Relaxed structures: CaCN2

In CaCN2, every C atom was replaced by Ge or Sn. Each began in the structure of CaCN2, and the atoms and the lattice relaxed within its symmetry.

CaCN2 (R-3m), relaxed in BLYP (SIESTA):
{"group": "R-3m", "cell": {"a": 3.76, "c": 14.997}, "sites": [["C", "3b", 0, 0, 0.5], ["Ca", "3a", 0, 0, 0], ["N", "6c", 0, 0, 0.4159]]}

CaGeN2 (R-3m), relaxed in r2SCAN (VASP):
{"group": "R-3m", "cell": {"a": 3.762, "c": 17.45}, "sites": [["Ca", "3a", 0, 0, 0], ["Ge", "3b", 0, 0, 0.5], ["N", "6c", 0, 0, 0.4024]]}

CaGeN2 (R-3m), relaxed in BLYP (SIESTA):
{"group": "R-3m", "cell": {"a": 3.853, "c": 17.591}, "sites": [["Ca", "3a", 0, 0, 0], ["Ge", "3b", 0, 0, 0.5], ["N", "6c", 0, 0, 0.4017]]}

CaSnN2 (R-3m), unstable to distortion according to a learned potential, relaxed in BLYP (SIESTA):
{"group": "R-3m", "cell": {"a": 3.907, "c": 18.748}, "sites": [["Ca", "3a", 0, 0, 0], ["N", "6c", 0, 0, 0.3961], ["Sn", "3b", 0, 0, 0.5]]}
